Relaxed structures: TiTaMoRu

In TiTaMoRu, one Ta atom in 8 was replaced by Sc, Hf or Bi. All runs used one cell of 32 atoms, in which the atoms and the lattice relaxed.

TiTaMoRu (F-43m), relaxed in r2SCAN:
{"group": "F-43m", "cell": {"a": 6.289}, "sites": [["Mo", "4d", 0.25, 0.25, 0.75], ["Ru", "4c", 0.25, 0.25, 0.25], ["Ta", "4b", 0, 0, 0.5], ["Ti", "4a", 0, 0, 0]]}

TiTaMoRu (F-43m), relaxed in PBEsol:
{"group": "F-43m", "cell": {"a": 6.248}, "sites": [["Mo", "4d", 0.25, 0.25, 0.75], ["Ru", "4c", 0.25, 0.25, 0.25], ["Ta", "4b", 0, 0, 0.5], ["Ti", "4a", 0, 0, 0]]}

TiTaMoRu (F-43m), relaxed in r2SCAN+D3(BJ)-ATM:
{"group": "F-43m", "cell": {"a": 6.275}, "sites": [["Mo", "4d", 0.25, 0.25, 0.75], ["Ru", "4c", 0.25, 0.25, 0.25], ["Ta", "4b", 0, 0, 0.5], ["Ti", "4a", 0, 0, 0]]}

TiTaMoRu (F-43m), relaxed in HSE06:
{"group": "F-43m", "cell": {"a": 6.269}, "sites": [["Mo", "4d", 0.25, 0.25, 0.75], ["Ru", "4c", 0.25, 0.25, 0.25], ["Ta", "4b", 0, 0, 0.5], ["Ti", "4a", 0, 0, 0]]}

TiTaMoRu (F-43m), relaxed in HSE12s:
{"group": "F-43m", "cell": {"a": 6.261}, "sites": [["Mo", "4d", 0.25, 0.25, 0.75], ["Ru", "4c", 0.25, 0.25, 0.25], ["Ta", "4b", 0, 0, 0.5], ["Ti", "4a", 0, 0, 0]]}

Sc substituting for Ta in TiTaMoRu (F-43m), 1 in 8, relaxed in r2SCAN:
{"group": "F-43m", "cell": {"a": 12.594}, "sites": [["Mo", "16e", 0.1233, 0.1233, 0.6233], ["Mo", "16e", 0.1253, 0.1253, 0.1253], ["Ru", "16e", 0.1232, 0.1232, 0.8768], ["Ru", "16e", 0.1257, 0.1257, 0.3743], ["Sc", "4d", 0.25, 0.25, 0.75], ["Ta", "4c", 0.25, 0.25, 0.25], ["Ta", "24f", 0, 0, 0.2505], ["Ti", "4a", 0, 0, 0], ["Ti", "4b", 0, 0, 0.5], ["Ti", "24g", 0.0004, 0.25, 0.75]]}

Sc substituting for Ta in TiTaMoRu (F-43m), 1 in 8, relaxed in PBEsol:
{"group": "F-43m", "cell": {"a": 12.509}, "sites": [["Mo", "16e", 0.1235, 0.1235, 0.6235], ["Mo", "16e", 0.1253, 0.1253, 0.1253], ["Ru", "16e", 0.1234, 0.1234, 0.8766], ["Ru", "16e", 0.1257, 0.1257, 0.3743], ["Sc", "4d", 0.25, 0.25, 0.75], ["Ta", "4c", 0.25, 0.25, 0.25], ["Ta", "24f", 0, 0, 0.2505], ["Ti", "4a", 0, 0, 0], ["Ti", "4b", 0, 0, 0.5], ["Ti", "24g", 0.0005, 0.25, 0.75]]}

Sc substituting for Ta in TiTaMoRu (F-43m), 1 in 8, relaxed in r2SCAN+D3(BJ)-ATM:
{"group": "F-43m", "cell": {"a": 12.563}, "sites": [["Mo", "16e", 0.1234, 0.1234, 0.6234], ["Mo", "16e", 0.1253, 0.1253, 0.1253], ["Ru", "16e", 0.1232, 0.1232, 0.8768], ["Ru", "16e", 0.1257, 0.1257, 0.3743], ["Sc", "4d", 0.25, 0.25, 0.75], ["Ta", "4c", 0.25, 0.25, 0.25], ["Ta", "24f", 0, 0, 0.2505], ["Ti", "4a", 0, 0, 0], ["Ti", "4b", 0, 0, 0.5], ["Ti", "24g", 0.0005, 0.25, 0.75]]}

Sc substituting for Ta in TiTaMoRu (F-43m), 1 in 8, relaxed in HSE06:
{"group": "F-43m", "cell": {"a": 12.554}, "sites": [["Mo", "16e", 0.1231, 0.1231, 0.6231], ["Mo", "16e", 0.1253, 0.1253, 0.1253], ["Ru", "16e", 0.123, 0.123, 0.877], ["Ru", "16e", 0.1258, 0.1258, 0.3742], ["Sc", "4d", 0.25, 0.25, 0.75], ["Ta", "4c", 0.25, 0.25, 0.25], ["Ta", "24f", 0, 0, 0.2504], ["Ti", "4a", 0, 0, 0], ["Ti", "4b", 0, 0, 0.5], ["Ti", "24g", 0.0004, 0.25, 0.75]]}

Sc substituting for Ta in TiTaMoRu (F-43m), 1 in 8, relaxed in HSE12s:
{"group": "F-43m", "cell": {"a": 12.537}, "sites": [["Mo", "16e", 0.1231, 0.1231, 0.6231], ["Mo", "16e", 0.1254, 0.1254, 0.1254], ["Ru", "16e", 0.1229, 0.1229, 0.8771], ["Ru", "16e", 0.1258, 0.1258, 0.3742], ["Sc", "4d", 0.25, 0.25, 0.75], ["Ta", "4c", 0.25, 0.25, 0.25], ["Ta", "24f", 0, 0, 0.2505], ["Ti", "4a", 0, 0, 0], ["Ti", "4b", 0, 0, 0.5], ["Ti", "24g", 0.0003, 0.25, 0.75]]}

Hf substituting for Ta in TiTaMoRu (F-43m), 1 in 8, relaxed in r2SCAN:
{"group": "F-43m", "cell": {"a": 12.6}, "sites": [["Hf", "4d", 0.25, 0.25, 0.75], ["Mo", "16e", 0.1234, 0.1234, 0.6234], ["Mo", "16e", 0.1251, 0.1251, 0.1251], ["Ru", "16e", 0.1238, 0.1238, 0.8762], ["Ru", "16e", 0.1255, 0.1255, 0.3745], ["Ta", "4c", 0.25, 0.25, 0.25], ["Ta", "24f", 0, 0, 0.2502], ["Ti", "4a", 0, 0, 0], ["Ti", "4b", 0, 0, 0.5], ["Ti", "24g", 0.0006, 0.25, 0.25]]}

Hf substituting for Ta in TiTaMoRu (F-43m), 1 in 8, relaxed in PBEsol:
{"group": "F-43m", "cell": {"a": 12.517}, "sites": [["Hf", "4d", 0.25, 0.25, 0.75], ["Mo", "16e", 0.1236, 0.1236, 0.6236], ["Mo", "16e", 0.1251, 0.1251, 0.1251], ["Ru", "16e", 0.1238, 0.1238, 0.8762], ["Ru", "16e", 0.1254, 0.1254, 0.3746], ["Ta", "4c", 0.25, 0.25, 0.25], ["Ta", "24f", 0, 0, 0.2502], ["Ti", "4a", 0, 0, 0], ["Ti", "4b", 0, 0, 0.5], ["Ti", "24g", 0.0005, 0.25, 0.25]]}

Hf substituting for Ta in TiTaMoRu (F-43m), 1 in 8, relaxed in r2SCAN+D3(BJ)-ATM:
{"group": "F-43m", "cell": {"a": 12.571}, "sites": [["Hf", "4d", 0.25, 0.25, 0.75], ["Mo", "16e", 0.1235, 0.1235, 0.6235], ["Mo", "16e", 0.1251, 0.1251, 0.1251], ["Ru", "16e", 0.1238, 0.1238, 0.8762], ["Ru", "16e", 0.1255, 0.1255, 0.3745], ["Ta", "4c", 0.25, 0.25, 0.25], ["Ta", "24f", 0, 0, 0.2502], ["Ti", "4a", 0, 0, 0], ["Ti", "4b", 0, 0, 0.5], ["Ti", "24g", 0.0005, 0.25, 0.25]]}

Hf substituting for Ta in TiTaMoRu (F-43m), 1 in 8, relaxed in HSE06:
{"group": "F-43m", "cell": {"a": 12.562}, "sites": [["Hf", "4d", 0.25, 0.25, 0.75], ["Mo", "16e", 0.1233, 0.1233, 0.6233], ["Mo", "16e", 0.1251, 0.1251, 0.1251], ["Ru", "16e", 0.1236, 0.1236, 0.8764], ["Ru", "16e", 0.1256, 0.1256, 0.3744], ["Ta", "4c", 0.25, 0.25, 0.25], ["Ta", "24f", 0, 0, 0.2502], ["Ti", "4a", 0, 0, 0], ["Ti", "4b", 0, 0, 0.5], ["Ti", "24g", 0.0008, 0.25, 0.25]]}

Hf substituting for Ta in TiTaMoRu (F-43m), 1 in 8, relaxed in HSE12s:
{"group": "F-43m", "cell": {"a": 12.545}, "sites": [["Hf", "4d", 0.25, 0.25, 0.75], ["Mo", "16e", 0.1233, 0.1233, 0.6233], ["Mo", "16e", 0.1252, 0.1252, 0.1252], ["Ru", "16e", 0.1236, 0.1236, 0.8764], ["Ru", "16e", 0.1256, 0.1256, 0.3744], ["Ta", "4c", 0.25, 0.25, 0.25], ["Ta", "24f", 0, 0, 0.2502], ["Ti", "4a", 0, 0, 0], ["Ti", "4b", 0, 0, 0.5], ["Ti", "24g", 0.0008, 0.25, 0.25]]}

Bi substituting for Ta in TiTaMoRu (F-43m), 1 in 8, relaxed in r2SCAN:
{"group": "F-43m", "cell": {"a": 12.627}, "sites": [["Bi", "4d", 0.25, 0.25, 0.75], ["Mo", "16e", 0.1227, 0.1227, 0.6227], ["Mo", "16e", 0.1256, 0.1256, 0.1256], ["Ru", "16e", 0.1216, 0.1216, 0.8784], ["Ru", "16e", 0.1252, 0.1252, 0.3748], ["Ta", "4c", 0.25, 0.25, 0.25], ["Ta", "24f", 0, 0, 0.2512], ["Ti", "4a", 0, 0, 0], ["Ti", "4b", 0, 0, 0.5], ["Ti", "24g", 0.0012, 0.25, 0.25]]}

Bi substituting for Ta in TiTaMoRu (F-43m), 1 in 8, relaxed in PBEsol:
{"group": "F-43m", "cell": {"a": 12.545}, "sites": [["Bi", "4d", 0.25, 0.25, 0.75], ["Mo", "16e", 0.1224, 0.1224, 0.6224], ["Mo", "16e", 0.1255, 0.1255, 0.1255], ["Ru", "16e", 0.1217, 0.1217, 0.8783], ["Ru", "16e", 0.1254, 0.1254, 0.3746], ["Ta", "4c", 0.25, 0.25, 0.25], ["Ta", "24f", 0, 0, 0.2511], ["Ti", "4a", 0, 0, 0], ["Ti", "4b", 0, 0, 0.5], ["Ti", "24g", 0.0011, 0.25, 0.25]]}

Bi substituting for Ta in TiTaMoRu (F-43m), 1 in 8, relaxed in r2SCAN+D3(BJ)-ATM:
{"group": "F-43m", "cell": {"a": 12.596}, "sites": [["Bi", "4d", 0.25, 0.25, 0.75], ["Mo", "16e", 0.1227, 0.1227, 0.6227], ["Mo", "16e", 0.1256, 0.1256, 0.1256], ["Ru", "16e", 0.1216, 0.1216, 0.8784], ["Ru", "16e", 0.1253, 0.1253, 0.3747], ["Ta", "4c", 0.25, 0.25, 0.25], ["Ta", "24f", 0, 0, 0.2512], ["Ti", "4a", 0, 0, 0], ["Ti", "4b", 0, 0, 0.5], ["Ti", "24g", 0.0011, 0.25, 0.25]]}

Bi substituting for Ta in TiTaMoRu (F-43m), 1 in 8, relaxed in HSE06:
{"group": "F-43m", "cell": {"a": 12.583}, "sites": [["Bi", "4d", 0.25, 0.25, 0.75], ["Mo", "16e", 0.1231, 0.1231, 0.6231], ["Mo", "16e", 0.1256, 0.1256, 0.1256], ["Ru", "16e", 0.1219, 0.1219, 0.8781], ["Ru", "16e", 0.125, 0.125, 0.375], ["Ta", "4c", 0.25, 0.25, 0.25], ["Ta", "24f", 0, 0, 0.2511], ["Ti", "4a", 0, 0, 0], ["Ti", "4b", 0, 0, 0.5], ["Ti", "24g", 0.0014, 0.25, 0.25]]}

Bi substituting for Ta in TiTaMoRu (F-43m), 1 in 8, relaxed in HSE12s:
{"group": "F-43m", "cell": {"a": 12.564}, "sites": [["Bi", "4d", 0.25, 0.25, 0.75], ["Mo", "16e", 0.1233, 0.1233, 0.6233], ["Mo", "16e", 0.1256, 0.1256, 0.1256], ["Ru", "16e", 0.122, 0.122, 0.878], ["Ru", "16e", 0.1248, 0.1248, 0.3752], ["Ta", "4c", 0.25, 0.25, 0.25], ["Ta", "24f", 0, 0, 0.251], ["Ti", "4a", 0, 0, 0], ["Ti", "4b", 0, 0, 0.5], ["Ti", "24g", 0.0015, 0.25, 0.25]]}
